Relaxed structures: TaNO

The amount of Lu in TaNO was varied, by putting it in place of one Ta atom in cells of 48, 24 and 12 atoms. In each cell the atoms and the lattice relaxed.

TaNO (P21/c), relaxed in vdW-DF-cx (VASP):
{"group": "P2_1/c", "cell": {"a": 4.965, "b": 5.041, "c": 5.187, "beta": 99.64}, "sites": [["N", "4e", 0.06, 0.7437, 0.5187], ["O", "4e", 0.4364, 0.1717, 0.6552], ["Ta", "4e", 0.2058, 0.0456, 0.2846]]}

TaNO (P21/c), relaxed in SOGGA (VASP):
{"group": "P2_1/c", "cell": {"a": 4.945, "b": 5.022, "c": 5.166, "beta": 99.83}, "sites": [["N", "4e", 0.06, 0.7438, 0.5186], ["O", "4e", 0.4368, 0.172, 0.6546], ["Ta", "4e", 0.2054, 0.0463, 0.2848]]}

Lu substituting for Ta in TaNO (P21/c), 6.25% Lu, spin-polarized, relaxed in r2SCAN (our DFT code):
48
Lattice="4.1538 5.0397 5.1399 -4.1419 5.0352 -5.1451 -5.8824 5.028 5.1408" pbc="T T T"
Lu -3.239 5.206 -3.634
N -4.95 6.379 -2.648
O -2.474 5.937 -1.679
Ta -3.75 7.314 -1.099
O -2.069 3.398 -0.781
O -7.08 8.446 -0.77
O -2.117 8.455 -0.779
N -0.336 1.255 -0.202
N -5.247 6.264 -0.126
N -0.22 6.274 -0.113
N -4.751 8.847 0.109
O -2.968 6.696 0.83
Ta -1.25 2.75 1.099
Ta -6.19 7.761 1.121
Ta -1.261 7.769 1.12
Ta 0.821 5.282 1.444
Ta -4.221 5.235 1.467
Ta -4.213 10.299 1.457
O -2.497 4.158 1.795
O -2.488 9.232 1.76
O -7.399 9.091 1.858
N -0.675 6.285 2.442
N -5.702 11.359 2.45
N -5.684 6.316 2.462
N -0.185 3.718 2.686
N -0.273 8.71 2.707
N -5.11 8.778 2.693
O 1.622 5.915 3.337
O -3.391 10.953 3.349
O -3.369 5.907 3.357
Ta -1.652 4.792 3.689
Ta -6.643 9.823 3.682
Ta -1.663 9.851 3.671
Ta -4.6 7.322 4.033
Ta 0.358 7.318 4.032
Ta -4.631 12.37 4.003
O -2.916 8.468 4.33
N -1.117 6.266 5.015
N -5.638 8.847 5.249
N -0.596 8.854 5.25
N -5.725 13.807 5.157
O 1.178 6.698 5.928
O -3.773 6.786 5.856
O -3.797 11.705 5.912
Ta -2.085 7.775 6.221
O -3.353 9.203 6.924
N -1.026 8.786 7.799
Ta -2.549 9.812 8.792

Lu substituting for Ta in TaNO (P21/c), 6.25% Lu, spin-polarized, relaxed in PBEsol (our DFT code) (doubtful):
48
Lattice="4.125 5.0601 5.0882 -4.1136 5.0565 -5.0938 -5.8492 5.0488 5.0948" pbc="T T T"
Lu -3.26 5.252 -3.619
N -4.944 6.408 -2.603
O -2.466 5.96 -1.661
Ta -3.74 7.337 -1.101
O -2.054 3.412 -0.777
O -7.024 8.461 -0.775
O -2.088 8.487 -0.783
N -0.342 1.287 -0.19
N -5.251 6.287 -0.12
N -0.251 6.273 -0.103
N -4.703 8.881 0.096
O -2.964 6.728 0.816
Ta -1.225 2.762 1.088
Ta -6.164 7.81 1.102
Ta -1.234 7.806 1.091
Ta 0.804 5.298 1.437
Ta -4.194 5.267 1.466
Ta -4.193 10.347 1.451
O -2.466 9.271 1.736
O -2.47 4.188 1.771
O -7.361 9.155 1.817
N -5.683 6.344 2.442
N -0.696 6.317 2.425
N -5.689 11.407 2.44
N -0.141 3.752 2.637
N -0.241 8.742 2.681
N -5.073 8.808 2.657
O -3.362 5.915 3.336
O 1.611 5.933 3.319
O -3.383 10.972 3.326
Ta -1.632 4.807 3.64
Ta -6.613 9.856 3.648
Ta -1.645 9.88 3.624
Ta 0.355 7.333 3.995
Ta -4.594 7.355 4.015
Ta -4.626 12.404 3.988
O -2.888 8.486 4.288
N -1.13 6.287 4.978
N -5.658 13.848 5.124
N -5.566 8.884 5.191
N -0.566 8.891 5.201
O -3.757 6.828 5.822
O 1.162 6.734 5.884
O -3.789 11.766 5.865
Ta -2.073 7.817 6.167
O -3.318 9.259 6.856
N -1.004 8.815 7.726
Ta -2.519 9.855 8.725

Lu substituting for Ta in TaNO (P21/c), 6.25% Lu, spin-polarized, relaxed in SOGGA (VASP) (doubtful):
48
Lattice="4.118 5.0647 5.0759 -4.1067 5.0612 -5.0815 -5.8349 5.0534 5.0789" pbc="T T T"
Lu -3.261 5.263 -3.613
N -4.943 6.416 -2.594
O -2.466 5.957 -1.646
Ta -3.738 7.342 -1.099
O -2.046 3.408 -0.782
O -7.003 8.46 -0.782
O -2.078 8.487 -0.788
N -0.35 1.288 -0.185
N -5.251 6.289 -0.115
N -0.263 6.279 -0.097
N -4.682 8.89 0.09
O -2.965 6.743 0.819
Ta -1.219 2.766 1.082
Ta -6.148 7.818 1.094
Ta -1.227 7.815 1.083
Ta 0.8 5.303 1.435
Ta -4.185 10.357 1.447
Ta -4.188 5.274 1.462
O -2.456 9.287 1.724
O -2.459 4.2 1.758
O -7.34 9.173 1.804
N -0.704 6.324 2.421
N -5.681 6.351 2.44
N -5.684 11.418 2.436
N -0.126 3.756 2.624
N -5.053 8.814 2.644
N -0.232 8.749 2.669
O -3.36 5.91 3.332
O 1.604 5.93 3.316
O -3.38 10.972 3.323
Ta -1.624 4.81 3.626
Ta -6.596 9.865 3.636
Ta -1.637 9.888 3.611
Ta 0.352 7.339 3.985
Ta -4.585 7.362 4.005
Ta -4.619 12.413 3.98
O -2.874 8.483 4.269
N -1.136 6.29 4.967
N -5.631 13.864 5.105
N -5.542 8.891 5.171
N -0.553 8.898 5.182
O -3.752 6.843 5.813
O 1.156 6.747 5.874
O -3.783 11.784 5.853
Ta -2.062 7.826 6.149
O -3.301 9.276 6.829
N -0.989 8.821 7.701
Ta -2.507 9.862 8.699

Lu substituting for Ta in TaNO (P21/c), 6.25% Lu, spin-polarized, relaxed in r2SCAN+rVV10 (our DFT code):
48
Lattice="4.1442 5.0326 5.1295 -4.1322 5.0296 -5.1362 -5.8624 5.0208 5.1253" pbc="T T T"
Lu -3.234 5.202 -3.63
N -4.941 6.371 -2.644
O -2.471 5.923 -1.671
Ta -3.739 7.306 -1.098
O -2.06 3.388 -0.788
O -7.056 8.43 -0.779
O -2.106 8.44 -0.784
N -0.342 1.256 -0.197
N -5.238 6.255 -0.127
N -0.226 6.263 -0.11
N -4.731 8.836 0.1
O -2.962 6.694 0.832
Ta -1.245 2.746 1.092
Ta -6.17 7.751 1.113
Ta -1.252 7.758 1.114
Ta 0.819 5.273 1.441
Ta -4.207 5.228 1.462
Ta -4.2 10.285 1.45
O -2.475 9.226 1.747
O -2.485 4.159 1.782
O -7.374 9.087 1.841
N -0.677 6.276 2.439
N -5.69 11.345 2.444
N -5.674 6.308 2.457
N -0.177 3.709 2.674
N -0.264 8.699 2.697
N -5.088 8.765 2.677
O 1.616 5.901 3.336
O -3.383 10.932 3.345
O -3.361 5.892 3.353
Ta -1.645 4.787 3.678
Ta -6.621 9.812 3.667
Ta -1.657 9.836 3.66
Ta -4.587 7.314 4.022
Ta 0.359 7.309 4.023
Ta -4.618 12.356 3.992
O -2.903 8.449 4.313
N -1.117 6.256 5.006
N -5.698 13.792 5.14
N -5.612 8.835 5.227
N -0.586 8.842 5.233
O -3.764 6.782 5.848
O 1.174 6.695 5.92
O -3.786 11.694 5.9
Ta -2.075 7.763 6.205
O -3.336 9.195 6.9
N -1.013 8.772 7.776
Ta -2.534 9.799 8.77

Lu substituting for Ta in TaNO (P21/c), 6.25% Lu, spin-polarized, relaxed in HSE06 (our DFT code):
48
Lattice="4.1575 5.0249 5.133 -4.1424 5.0277 -5.1478 -5.8794 5.01 5.1303" pbc="T T T"
Lu -3.207 5.199 -3.64
N -4.928 6.407 -2.678
O -2.466 5.922 -1.663
Ta -3.723 7.285 -1.063
O -2.075 3.389 -0.798
O -7.083 8.43 -0.762
O -2.121 8.44 -0.766
N -0.365 1.272 -0.241
N -5.225 6.241 -0.12
N -0.21 6.249 -0.112
N -4.754 8.832 0.111
O -2.959 6.689 0.843
Ta -1.28 2.756 1.06
Ta -6.178 7.742 1.112
Ta -1.233 7.759 1.098
Ta 0.834 5.271 1.428
Ta -4.224 5.22 1.465
Ta -4.203 10.277 1.453
O -2.502 4.153 1.785
O -2.473 9.231 1.754
O -7.381 9.058 1.862
N -0.657 6.247 2.433
N -5.694 11.33 2.441
N -5.686 6.305 2.468
N -0.223 3.644 2.701
N -0.286 8.697 2.694
N -5.095 8.759 2.683
O -3.369 5.885 3.347
O 1.619 5.882 3.316
O -3.384 10.939 3.334
Ta -1.666 4.769 3.691
Ta -6.624 9.795 3.676
Ta -1.667 9.828 3.662
Ta -4.582 7.311 4.013
Ta 0.349 7.295 4.01
Ta -4.65 12.345 4.004
O -2.91 8.455 4.319
N -1.113 6.245 5.003
N -5.716 13.8 5.132
N -5.649 8.801 5.237
N -0.606 8.825 5.233
O -3.769 6.768 5.821
O 1.178 6.677 5.894
O -3.792 11.664 5.891
Ta -2.074 7.744 6.201
O -3.355 9.154 6.914
N -1.026 8.756 7.773
Ta -2.544 9.758 8.76

Lu substituting for Ta in TaNO (P21/c), 12.5% Lu, relaxed in r2SCAN (our DFT code):
24
Lattice="4.2194 0.0028 5.1324 -5.0394 5.0889 -0.0499 -5.0754 -5.1251 -0.0261" pbc="T T T"
N -4.875 3.764 -0.031
N -4.805 -1.197 0.098
O -2.987 -3.281 0.74
O -3.009 1.683 0.789
Ta -6.314 2.761 0.998
Ta -6.244 -2.355 1.071
Ta -4.191 0.202 1.423
Lu 0.908 0.167 1.499
O -7.432 -0.998 1.777
O -2.484 -0.843 1.757
N -5.739 1.205 2.273
N -0.823 1.352 2.547
N -5.089 -1.375 2.609
N -0.281 -1.425 2.695
O -3.453 0.837 3.336
O 1.715 0.914 3.437
Ta -6.671 -0.299 3.592
Ta -1.67 -0.29 3.623
Ta 0.41 -2.79 4.026
Ta 0.474 2.32 4.007
O -2.955 3.477 4.263
O -2.938 -1.655 4.357
N -1.141 -3.816 4.9
N -1.151 1.24 4.889

Lu substituting for Ta in TaNO (P21/c), 12.5% Lu, relaxed in PBEsol (our DFT code):
24
Lattice="4.1837 0.0055 5.0779 -5.0152 5.1018 -0.0315 -5.0426 -5.1297 -0.0202" pbc="T T T"
N -4.822 3.774 -0.013
N -4.736 -1.232 0.102
O -2.966 -3.29 0.741
O -2.993 1.703 0.796
Ta -6.278 2.779 1.01
Ta -6.22 -2.353 1.063
Ta -4.195 0.224 1.422
Lu 0.877 0.187 1.475
O -2.463 -0.82 1.724
O -7.396 -0.969 1.753
N -5.74 1.246 2.325
N -0.821 1.359 2.506
N -5.056 -1.358 2.585
N -0.261 -1.401 2.674
O -3.433 0.843 3.313
O 1.685 0.896 3.418
Ta -6.65 -0.292 3.565
Ta -1.666 -0.268 3.597
Ta 0.384 -2.799 3.993
Ta 0.431 2.303 3.973
O -2.933 3.464 4.223
O -2.92 -1.666 4.296
N -1.169 -3.827 4.86
N -1.148 1.228 4.913

Lu substituting for Ta in TaNO (P21/c), 12.5% Lu, relaxed in SOGGA (VASP):
24
Lattice="4.1803 0.006 5.0618 -5.0074 5.1106 -0.034 -5.0337 -5.1376 -0.0246" pbc="T T T"
N -4.806 3.782 -0.021
N -4.72 -1.236 0.092
O -2.968 -3.282 0.748
O -2.993 1.72 0.803
Ta -6.265 2.785 1
Ta -6.209 -2.36 1.051
Ta -4.189 0.223 1.416
Lu 0.87 0.191 1.468
O -7.373 -0.952 1.726
O -2.447 -0.808 1.703
N -5.735 1.252 2.318
N -0.824 1.364 2.504
N -5.037 -1.36 2.564
N -0.254 -1.403 2.66
O -3.431 0.831 3.31
O 1.678 0.882 3.422
Ta -6.637 -0.289 3.542
Ta -1.659 -0.266 3.583
Ta 0.384 -2.803 3.979
Ta 0.429 2.307 3.962
O -2.918 3.455 4.193
O -2.906 -1.682 4.266
N -1.172 -3.832 4.844
N -1.148 1.227 4.904

Lu substituting for Ta in TaNO (P21/c), 12.5% Lu, relaxed in r2SCAN+rVV10 (our DFT code):
24
Lattice="4.2072 0.0041 5.1054 -5.0235 5.0953 -0.0495 -5.0568 -5.129 -0.0306" pbc="T T T"
N -4.848 3.771 -0.033
N -4.772 -1.209 0.09
O -2.982 -3.276 0.747
O -3.003 1.7 0.794
Ta -6.292 2.766 0.992
Ta -6.228 -2.358 1.057
Ta -4.182 0.205 1.413
Lu 0.9 0.172 1.487
O -7.402 -0.979 1.746
O -2.463 -0.825 1.729
N -5.729 1.218 2.278
N -0.82 1.355 2.529
N -5.064 -1.372 2.583
N -0.268 -1.419 2.678
O -3.443 0.829 3.326
O 1.701 0.897 3.433
Ta -6.652 -0.292 3.564
Ta -1.662 -0.281 3.602
Ta 0.408 -2.791 4.004
Ta 0.466 2.322 3.986
O -2.933 3.463 4.226
O -2.918 -1.667 4.313
N -1.145 -3.821 4.875
N -1.145 1.238 4.884

Lu substituting for Ta in TaNO (P21/c), 25% Lu, spin-polarized, relaxed in r2SCAN (our DFT code):
12
Lattice="5.236 0.0169 0.0313 0.0168 4.8365 -0.0394 -0.8754 -0.043 5.393" pbc="T T T"
N 0.068 3.594 -0.019
O 2.262 1.635 0.713
Ta 3.925 2.577 1.122
Lu 0.983 0.148 1.576
O 2.785 3.933 1.949
N 4.518 1.31 2.666
N -0.258 3.436 2.817
O 1.781 0.915 3.547
Ta 3.483 4.595 3.839
Ta 0.499 2.168 4.269
O 2.065 3.409 4.589
N 4.152 1.141 5.241

Lu substituting for Ta in TaNO (P21/c), 25% Lu, spin-polarized, relaxed in PBEsol (our DFT code):
12
Lattice="5.2242 0.0151 0.02 0.0152 4.8197 -0.0321 -0.8851 -0.0346 5.3692" pbc="T T T"
N 0.084 3.594 -0.02
O 2.243 1.636 0.721
Ta 3.917 2.58 1.101
Lu 0.962 0.156 1.578
O 2.773 3.939 1.925
N 4.492 1.304 2.653
N -0.266 3.42 2.797
O 1.764 0.897 3.542
Ta 3.477 4.587 3.807
Ta 0.488 2.16 4.258
O 2.071 3.379 4.562
N 4.122 1.15 5.218

Lu substituting for Ta in TaNO (P21/c), 25% Lu, spin-polarized, relaxed in vdW-DF-cx (VASP):
12
Lattice="5.2382 0.0171 0.0244 0.0171 4.8382 -0.031 -0.883 -0.0337 5.385" pbc="T T T"
N 0.09 3.608 -0.019
O 2.247 1.641 0.726
Ta 3.931 2.589 1.109
Lu 0.967 0.155 1.582
O 2.782 3.951 1.939
N 4.5 1.307 2.663
N -0.255 3.438 2.805
O 1.772 0.905 3.55
Ta 3.493 4.608 3.822
Ta 0.491 2.173 4.271
O 2.081 3.397 4.586
N 4.134 1.157 5.237

Lu substituting for Ta in TaNO (P21/c), 25% Lu, spin-polarized, relaxed in SOGGA (VASP):
12
Lattice="5.2206 0.0157 0.0219 0.0158 4.8159 -0.032 -0.8824 -0.0345 5.3651" pbc="T T T"
N 0.091 3.596 -0.024
O 2.233 1.644 0.729
Ta 3.918 2.58 1.094
Lu 0.956 0.155 1.58
O 2.781 3.949 1.918
N 4.487 1.308 2.656
N -0.264 3.409 2.79
O 1.76 0.886 3.549
Ta 3.479 4.584 3.802
Ta 0.484 2.157 4.259
O 2.08 3.366 4.558
N 4.117 1.149 5.218

Lu substituting for Ta in TaNO (P21/c), 25% Lu, spin-polarized, relaxed in r2SCAN+rVV10 (our DFT code):
12
Lattice="5.2273 0.017 0.0294 0.0169 4.8212 -0.0375 -0.8759 -0.0408 5.3793" pbc="T T T"
N 0.072 3.586 -0.019
O 2.26 1.621 0.708
Ta 3.919 2.571 1.115
Lu 0.979 0.148 1.572
O 2.771 3.912 1.951
N 4.507 1.302 2.658
N -0.256 3.428 2.806
O 1.782 0.92 3.532
Ta 3.478 4.584 3.826
Ta 0.498 2.164 4.26
O 2.058 3.407 4.588
N 4.142 1.143 5.229
